Mn2PtNi9 (P4/mmm)

Mn2PtNi9 was modelled from Fe2PtNi9 (P4/mmm; itself made from Ni3Fe by substitution) by replacing Fe by Mn.

PBE: plane-wave DFT (VASP), gave the structure
MACE-MPA-0: machine-learned potential, relaxed for itself

Computing times, on virtual CPUs of a shared server
Method | k-points | One run
PBE (VASP) | 8×8×3 | 2.5 min on 8 CPUs
MACE-MPA-0 | n/a | under 1 s on 1 CPU
One run is the wall time to compute the 12-atom cell from scratch, at fixed geometry with those k-points, plus any analysis of its bands, orbitals and charges, which differs between methods.

The density of states is a broadened average over interpolated bands, and can be 20% or more from the value at the Fermi level itself. The formation energy's elemental references include antiferromagnetic fcc Mn. The spins were started parallel, and another order may lie lower.

data_Mn2PtNi9
_symmetry_space_group_name_H-M 'P4/mmm'
_symmetry_Int_Tables_number 123
_cell_length_a 3.601
_cell_length_b 3.601
_cell_length_c 10.814
_cell_angle_alpha 90
_cell_angle_beta 90
_cell_angle_gamma 90
loop_
_atom_site_label
_atom_site_fract_x
_atom_site_fract_y
_atom_site_fract_z
Mn1 0 0 0.3372
Ni1 0 0.5 0.1721
Ni2 0.5 0.5 0
Ni3 0 0.5 0.5
Ni4 0.5 0.5 0.336
Pt1 0 0 0

At 0 K, MACE-MPA-0 finds no imaginary vibration in a supercell of 48 atoms.

Property | PBE | MACE-MPA-0
Formation energy (eV/atom) | −0.089 | −0.096
Spin moment per atom (μB) | 1.04 | n/a
Volume per atom (Å³) | 11.69 | 11.70
Bulk modulus (GPa) | n/a | 194
Density of states within 0.4 eV of E_F (states/eV per atom) | 1.22 | n/a

It has no band gap in PBE, and the states at the Fermi level are mainly Ni d.